Computed properties of TiNbC2 (Pmm2)

This crystal was derived from WMoC2 (Pmm2) by replacing Mo by Nb, then replacing W by Ti.

Method
Structure relaxed by r2SCAN in our DFT code. Also run on that structure: RPA@r2SCAN (VASP). Relaxed separately: the hybrid HSE06 (our DFT code) and PBEsol (our DFT code).

Computing times, on virtual CPUs of a shared AMD EPYC server
Method | k-points | One run
r2SCAN (our DFT code) | 14×14×8 | 67 s on 1 CPU
PBEsol (our DFT code) | 14×14×8 | 43 s on 1 CPU
r2SCAN+rVV10 (our DFT code) | 14×14×8 | 44 s on 1 CPU
MS-PBEl (VASP) | 14×14×8 | not given
HSE06 (our DFT code) | 11×11×7 | 87 s on 2 CPUs
RPA@r2SCAN (VASP) | n/a | not given
One run is the wall time to compute the 4-atom cell from scratch, at fixed geometry with those k-points, plus any analysis of its bands, orbitals and charges, which differs between methods. The RPA's time for a cell covers about twenty starts of its program, on the primitive cell and several k-meshes, which count as one run.

A machine-learned potential finds that this structure, once disturbed, distorts and gains at least 6 meV per atom. The formation energy's elemental references include diamond-cubic C. The RPA's numerical error is about 5 meV per atom in a crystal with a clear gap and 15 in one without, or at times three times that, so it doesn't resolve smaller differences. The Fermi velocity is from interpolated bands, which at times puts it 10 to 20% too low. HSE06 tends to make a metal's bands too wide and its moments too large, so a GGA is often nearer to measurement. The density of states is a broadened average over interpolated bands, and can be 20% or more from the value at the Fermi level itself.

Properties
Property | Method and value
Formation energy (eV/atom) | r2SCAN gives −0.255, HSE06 gives −0.192, PBEsol gives −0.180, RPA@r2SCAN gives −0.172
Volume per atom (Å³) | r2SCAN gives 11.23, HSE06 gives 11.05, PBEsol gives 10.98
Density of states at E_F (states/eV per atom) | r2SCAN gives 0.72, HSE06 gives 0.55, PBEsol gives 0.83
Highest phonon at Γ (cm⁻¹) | r2SCAN gives 579, HSE06 gives 593, PBEsol gives 571
Mean Fermi velocity (10⁵ m/s) | r2SCAN gives 2.9, HSE06 gives 3.4, PBEsol gives 2.7

It has no band gap in r2SCAN, and the states at the Fermi level are mainly Ti d and Nb d. It has none in HSE06 either.

Stability
At 0 K, r2SCAN finds it unstable, with imaginary vibration at the zone centre (down to 74i cm⁻¹).

Structure
Orthorhombic, Pmm2 (No. 25), with a = 2.793 Å, b = 3.047 Å, c = 5.280 Å
C 1c (1/2, 0, 0.334), 1d (1/2, 1/2, 0.833)
Nb 1b (0, 1/2, 0.502)
Ti 1a (0, 0, 0.996)